Relaxed structures: YSc2AlN4

One point defect at a time was put into YSc2AlN4: Al vacancy; Al-on-Y antisite; Sc-on-Y antisite. The perfect cell has 32 atoms. Its lattice was held, and the atoms relaxed.

YSc2AlN4 (R-3m), relaxed in PBEsol:
{"group": "R-3m", "cell": {"a": 3.171, "c": 30.891}, "sites": [["Al", "3b", 0, 0, 0.5], ["N", "6c", 0, 0, 0.1304], ["N", "6c", 0, 0, 0.3806], ["Sc", "6c", 0, 0, 0.2443], ["Y", "3a", 0, 0, 0]]}

YSc2AlN4 (R-3m), relaxed in r2SCAN+rVV10:
{"group": "R-3m", "cell": {"a": 3.181, "c": 31.036}, "sites": [["Al", "3b", 0, 0, 0.5], ["N", "6c", 0, 0, 0.1306], ["N", "6c", 0, 0, 0.3806], ["Sc", "6c", 0, 0, 0.2442], ["Y", "3a", 0, 0, 0]]}

A neutral Al vacancy in YSc2AlN4 (R-3m), 32-atom cell, spin-polarized, relaxed in r2SCAN:
{"group": "R-3m", "cell": {"a": 6.373, "c": 31.092}, "sites": [["Al", "9e", 0, 0.5, 0], ["N", "6c", 0, 0, 0.1184], ["N", "6c", 0, 0, 0.3702], ["N", "18h", 0.0001, 0.5, 0.8804], ["N", "18h", 0.0235, 0.5117, 0.3703], ["Sc", "6c", 0, 0, 0.2537], ["Sc", "18h", 0.0054, 0.5027, 0.7418], ["Y", "3b", 0, 0, 0.5], ["Y", "9d", 0, 0.5, 0.5]]}

A neutral Al vacancy in YSc2AlN4 (R-3m), 32-atom cell, spin-polarized, relaxed in PBEsol (doubtful):
{"group": "R-3m", "cell": {"a": 6.343, "c": 30.891}, "sites": [["Al", "9d", 0, 0.5, 0.5], ["N", "6c", 0, 0, 0.13], ["N", "6c", 0, 0, 0.3816], ["N", "18h", 0.0007, 0.5003, 0.6197], ["N", "18h", 0.0224, 0.5112, 0.871], ["Sc", "6c", 0, 0, 0.2459], ["Sc", "18h", 0.0069, 0.5034, 0.2415], ["Y", "3a", 0, 0, 0], ["Y", "9e", 0, 0.5, 0]]}

A neutral Al vacancy in YSc2AlN4 (R-3m), 32-atom cell, spin-polarized, relaxed in r2SCAN+rVV10:
{"group": "R-3m", "cell": {"a": 6.361, "c": 31.036}, "sites": [["Al", "9e", 0, 0.5, 0], ["N", "6c", 0, 0, 0.1184], ["N", "6c", 0, 0, 0.3702], ["N", "18h", 0, 0.5, 0.8805], ["N", "18h", 0.0231, 0.5115, 0.3703], ["Sc", "6c", 0, 0, 0.2537], ["Sc", "18h", 0.0054, 0.5027, 0.7417], ["Y", "3b", 0, 0, 0.5], ["Y", "9d", 0, 0.5, 0.5]]}

A neutral Al-on-Y antisite in YSc2AlN4 (R-3m), 32-atom cell, relaxed in r2SCAN:
{"group": "R-3m", "cell": {"a": 6.373, "c": 31.092}, "sites": [["Al", "3a", 0, 0, 0], ["Al", "3b", 0, 0, 0.5], ["Al", "9d", 0, 0.5, 0.5], ["N", "6c", 0, 0, 0.1303], ["N", "6c", 0, 0, 0.3806], ["N", "18h", 0.0026, 0.5013, 0.87], ["N", "18h", 0.0153, 0.5076, 0.6218], ["Sc", "6c", 0, 0, 0.2446], ["Sc", "18h", 0.0031, 0.5015, 0.7544], ["Y", "9e", 0, 0.5, 0]]}

A neutral Al-on-Y antisite in YSc2AlN4 (R-3m), 32-atom cell, relaxed in PBEsol:
{"group": "R-3m", "cell": {"a": 6.343, "c": 30.891}, "sites": [["Al", "3a", 0, 0, 0], ["Al", "3b", 0, 0, 0.5], ["Al", "9d", 0, 0.5, 0.5], ["N", "6c", 0, 0, 0.1302], ["N", "6c", 0, 0, 0.3806], ["N", "18h", 0.0023, 0.5012, 0.8702], ["N", "18h", 0.0145, 0.5072, 0.6217], ["Sc", "6c", 0, 0, 0.245], ["Sc", "18h", 0.0027, 0.5014, 0.7545], ["Y", "9e", 0, 0.5, 0]]}

A neutral Al-on-Y antisite in YSc2AlN4 (R-3m), 32-atom cell, relaxed in r2SCAN+rVV10:
{"group": "R-3m", "cell": {"a": 6.361, "c": 31.036}, "sites": [["Al", "3a", 0, 0, 0], ["Al", "3b", 0, 0, 0.5], ["Al", "9d", 0, 0.5, 0.5], ["N", "6c", 0, 0, 0.1304], ["N", "6c", 0, 0, 0.3807], ["N", "18h", 0.0025, 0.5012, 0.87], ["N", "18h", 0.0152, 0.5076, 0.6218], ["Sc", "6c", 0, 0, 0.2447], ["Sc", "18h", 0.003, 0.5015, 0.7544], ["Y", "9e", 0, 0.5, 0]]}

A neutral Sc-on-Y antisite in YSc2AlN4 (R-3m), 32-atom cell, relaxed in r2SCAN:
{"group": "R-3m", "cell": {"a": 6.373, "c": 31.092}, "sites": [["Al", "3b", 0, 0, 0.5], ["Al", "9d", 0, 0.5, 0.5], ["N", "6c", 0, 0, 0.1304], ["N", "6c", 0, 0, 0.3807], ["N", "18h", 0.0014, 0.5007, 0.8697], ["N", "18h", 0.0082, 0.5041, 0.6208], ["Sc", "3a", 0, 0, 0], ["Sc", "6c", 0, 0, 0.2444], ["Sc", "18h", 0.0018, 0.5009, 0.755], ["Y", "9e", 0, 0.5, 0]]}

A neutral Sc-on-Y antisite in YSc2AlN4 (R-3m), 32-atom cell, relaxed in PBEsol:
{"group": "R-3m", "cell": {"a": 6.343, "c": 30.891}, "sites": [["Al", "3b", 0, 0, 0.5], ["Al", "9d", 0, 0.5, 0.5], ["N", "6c", 0, 0, 0.1302], ["N", "6c", 0, 0, 0.3807], ["N", "18h", 0.0013, 0.5007, 0.8699], ["N", "18h", 0.0082, 0.5041, 0.6208], ["Sc", "3a", 0, 0, 0], ["Sc", "6c", 0, 0, 0.2446], ["Sc", "18h", 0.0017, 0.5008, 0.7549], ["Y", "9e", 0, 0.5, 0]]}

A neutral Sc-on-Y antisite in YSc2AlN4 (R-3m), 32-atom cell, relaxed in r2SCAN+rVV10:
{"group": "R-3m", "cell": {"a": 6.361, "c": 31.036}, "sites": [["Al", "3b", 0, 0, 0.5], ["Al", "9d", 0, 0.5, 0.5], ["N", "6c", 0, 0, 0.1304], ["N", "6c", 0, 0, 0.3807], ["N", "18h", 0.0014, 0.5007, 0.8697], ["N", "18h", 0.0082, 0.5041, 0.6208], ["Sc", "3a", 0, 0, 0], ["Sc", "6c", 0, 0, 0.2444], ["Sc", "18h", 0.0017, 0.5009, 0.755], ["Y", "9e", 0, 0.5, 0]]}
